Relaxed structures: Ag6SnSb

In Ag6SnSb, a fraction x of the Sb atoms was replaced by Bi. Every composition used one cell of 16 atoms with 2 of these sites, and the atoms and the lattice relaxed.

Ag6SnSb (P4/mmm), relaxed in r2SCAN (VASP):
{"group": "P4/mmm", "cell": {"a": 4.263, "c": 8.394}, "sites": [["Ag", "1a", 0, 0, 0], ["Ag", "1b", 0, 0, 0.5], ["Ag", "4i", 0, 0.5, 0.2467], ["Sb", "1d", 0.5, 0.5, 0.5], ["Sn", "1c", 0.5, 0.5, 0]]}

Ag6SnSb (P4/mmm), relaxed in PBEsol (VASP):
{"group": "P4/mmm", "cell": {"a": 4.214, "c": 8.27}, "sites": [["Ag", "1a", 0, 0, 0], ["Ag", "1b", 0, 0, 0.5], ["Ag", "4i", 0, 0.5, 0.2472], ["Sb", "1d", 0.5, 0.5, 0.5], ["Sn", "1c", 0.5, 0.5, 0]]}

Ag6SnSb (P4/mmm), relaxed in mBEEF (VASP):
{"group": "P4/mmm", "cell": {"a": 4.261, "c": 8.339}, "sites": [["Ag", "1a", 0, 0, 0], ["Ag", "1b", 0, 0, 0.5], ["Ag", "4i", 0, 0.5, 0.2479], ["Sb", "1d", 0.5, 0.5, 0.5], ["Sn", "1c", 0.5, 0.5, 0]]}

Ag12Sn2BiSb (I4/mmm), relaxed in PBEsol (VASP):
{"group": "I4/mmm", "cell": {"a": 6.008, "c": 16.506}, "sites": [["Ag", "4c", 0, 0.5, 0], ["Ag", "4d", 0, 0.5, 0.25], ["Ag", "16m", 0.2462, 0.2462, 0.128], ["Bi", "2b", 0, 0, 0.5], ["Sb", "2a", 0, 0, 0], ["Sn", "4e", 0, 0, 0.2533]]}

Ag12Sn2BiSb (I4/mmm), relaxed in mBEEF (VASP):
{"group": "I4/mmm", "cell": {"a": 6.069, "c": 16.674}, "sites": [["Ag", "4c", 0, 0.5, 0], ["Ag", "4d", 0, 0.5, 0.25], ["Ag", "16m", 0.2457, 0.2457, 0.1282], ["Bi", "2b", 0, 0, 0.5], ["Sb", "2a", 0, 0, 0], ["Sn", "4e", 0, 0, 0.2544]]}

Ag6SnBi (P4/mmm), relaxed in r2SCAN (VASP):
{"group": "P4/mmm", "cell": {"a": 4.327, "c": 8.383}, "sites": [["Ag", "1a", 0, 0, 0], ["Ag", "1b", 0, 0, 0.5], ["Ag", "4i", 0, 0.5, 0.24], ["Bi", "1d", 0.5, 0.5, 0.5], ["Sn", "1c", 0.5, 0.5, 0]]}

Ag6SnBi (P4/mmm), relaxed in PBEsol (VASP):
{"group": "P4/mmm", "cell": {"a": 4.272, "c": 8.278}, "sites": [["Ag", "1a", 0, 0, 0], ["Ag", "1b", 0, 0, 0.5], ["Ag", "4i", 0, 0.5, 0.2403], ["Bi", "1d", 0.5, 0.5, 0.5], ["Sn", "1c", 0.5, 0.5, 0]]}

Ag6SnBi (P4/mmm), relaxed in mBEEF (VASP):
{"group": "P4/mmm", "cell": {"a": 4.321, "c": 8.361}, "sites": [["Ag", "1a", 0, 0, 0], ["Ag", "1b", 0, 0, 0.5], ["Ag", "4i", 0, 0.5, 0.24], ["Bi", "1d", 0.5, 0.5, 0.5], ["Sn", "1c", 0.5, 0.5, 0]]}
